Relaxed structures: MoTe2

Sheets with different numbers of (0001) layers were taken from layered MoTe2, stacked as in the bulk. Each sheet stands free in vacuum, and its atoms and in-plane lattice relaxed.

MoTe2 (P63/mmc), relaxed in rev-vdW-DF2 (CP2K):
{"group": "P6_3/mmc", "cell": {"a": 3.586, "c": 14.278}, "sites": [["Mo", "2c", "1/3", "2/3", 0.25], ["Te", "4f", "1/3", "2/3", 0.6227]]}

A sheet of MoTe2 (P63/mmc), 1 layer, relaxed in rVV10 (our DFT code):
3
Lattice="3.5913 0 0 -1.7957 3.1102 0 0 0 16.6494" pbc="T T F"
Te 1.796 1.037 6.499
Mo 0 2.073 8.325
Te 1.796 1.037 10.151

A sheet of MoTe2 (P63/mmc), 1 layer, relaxed in LDA (VASP):
3
Lattice="3.4722 0 0 -1.7361 3.007 0 0 0 16.6494" pbc="T T F"
Te 1.736 1.002 6.525
Mo 0 2.005 8.325
Te 1.736 1.002 10.124

A sheet of MoTe2 (P63/mmc), 1 layer, relaxed in rev-vdW-DF2 (CP2K):
3
Lattice="3.5817 0 0 -1.7908 3.1018 0 0 0 16.6494" pbc="T T F"
Te 1.791 1.034 6.507
Mo 0 2.068 8.325
Te 1.791 1.034 10.143

A sheet of MoTe2 (P63/mmc), 2 layers, relaxed in rVV10 (our DFT code):
6
Lattice="3.5945 0 0 -1.7973 3.113 0 0 0 23.7625" pbc="T T F"
Te 1.797 1.038 6.495
Mo 0 2.075 8.319
Te 1.797 1.038 10.146
Te 0 2.075 13.616
Mo 1.797 1.038 15.443
Te 0 2.075 17.268

A sheet of MoTe2 (P63/mmc), 2 layers, relaxed in LDA (VASP):
6
Lattice="3.4753 0 0 -1.7376 3.0097 0 0 0 23.7625" pbc="T T F"
Te 1.738 1.003 6.642
Mo 0 2.006 8.439
Te 1.738 1.003 10.242
Te 0 2.006 13.521
Mo 1.738 1.003 15.324
Te 0 2.006 17.121

A sheet of MoTe2 (P63/mmc), 2 layers, relaxed in rev-vdW-DF2 (CP2K):
6
Lattice="3.5837 0 0 -1.7919 3.1036 0 0 0 23.7625" pbc="T T F"
Te 1.792 1.035 6.492
Mo 0 2.069 8.309
Te 1.792 1.035 10.128
Te 0 2.069 13.634
Mo 1.792 1.035 15.454
Te 0 2.069 17.271

A sheet of MoTe2 (P63/mmc), 3 layers, relaxed in rVV10 (our DFT code):
9
Lattice="3.5957 0 0 -1.7979 3.114 0 0 0 30.8756" pbc="T T F"
Te 1.798 1.038 6.492
Mo 0 2.076 8.316
Te 1.798 1.038 10.143
Te 0 2.076 13.612
Mo 1.798 1.038 15.438
Te 0 2.076 17.264
Te 1.798 1.038 20.733
Mo 0 2.076 22.559
Te 1.798 1.038 24.383

A sheet of MoTe2 (P63/mmc), 3 layers, relaxed in LDA (VASP):
9
Lattice="3.4762 0 0 -1.7381 3.0105 0 0 0 30.8756" pbc="T T F"
Te 1.738 1.003 6.747
Mo 0 2.007 8.544
Te 1.738 1.003 10.347
Te 0 2.007 13.636
Mo 1.738 1.003 15.438
Te 0 2.007 17.24
Te 1.738 1.003 20.529
Mo 0 2.007 22.331
Te 1.738 1.003 24.128

A sheet of MoTe2 (P63/mmc), 3 layers, relaxed in rev-vdW-DF2 (CP2K):
9
Lattice="3.5843 0 0 -1.7921 3.1041 0 0 0 30.8756" pbc="T T F"
Te 1.792 1.035 6.473
Mo 0 2.069 8.29
Te 1.792 1.035 10.109
Te 0 2.069 13.619
Mo 1.792 1.035 15.438
Te 0 2.069 17.257
Te 1.792 1.035 20.767
Mo 0 2.069 22.586
Te 1.792 1.035 24.402
